Hexagonal LuIn2GaO6 from first principles

This crystal was derived from ScIn2GaO6 (P-6m2; itself made from InGaO3 by substitution) by replacing Sc by Lu.

The geometry is from PBE (our DFT code, 420 eV cutoff) under symmetry constraints. Single-point runs followed with the hybrid HSE06 (VASP). Values from the machine-learned potential MACE-MPA-0 follow a separate relaxation.

Computing times, on virtual CPUs of a shared Intel Xeon (Granite Rapids) server
Method | k-points | One run
PBE (our DFT code) | 9×9×2 | 73 s on 1 CPU
r2SCAN (our DFT code) | 9×9×2 | 38 s on 1 CPU
HSE06 (VASP) | 5×5×1 | not given
MACE-MPA-0 | n/a | under 1 s on 1 CPU
One run is the wall time to compute the 10-atom cell from scratch, at fixed geometry with those k-points, plus any analysis of its bands, orbitals and charges, which differs between methods.

Property | Method and value
Band gap (eV) | PBE gives 1.36, HSE06 gives 2.94
Formation energy (eV/atom) | PBE gives −2.016, MACE-MPA-0 gives −2.251
Volume per atom (Å³) | PBE gives 13.25, MACE-MPA-0 gives 13.18
Bulk modulus (GPa) | PBE gives 148, MACE-MPA-0 gives 153
Harmonic-mean electron mass (m_e) | PBE gives 0.204
Shear modulus (GPa) | PBE gives 53, MACE-MPA-0 gives 56

In PBE the valence edge is mainly O p; the conduction edge is mainly In s and O s.

At 0 K, PBE finds no imaginary vibration at the zone centre.

{"space_group": "P-6m2 (No. 187)", "abc_angstrom": [3.508, 3.508, 12.436], "angles": [90, 90, 120], "sites": [["O", "2h", 0.3333, 0.6667, 0.1561], ["O", "2i", 0.6667, 0.3333, 0.3187], ["O", "1a", 0, 0, 0], ["O", "1b", 0, 0, 0.5], ["Lu", "1f", 0.6667, 0.3333, 0.5], ["Ga", "1c", 0.3333, 0.6667, 0], ["In", "2g", 0, 0, 0.2346]]}

Lu has 5 O at 2.03 to 2.26 Å; In has 6 O at 2.25 to 2.28 Å; Ga has 5 O at 1.94 to 2.03 Å.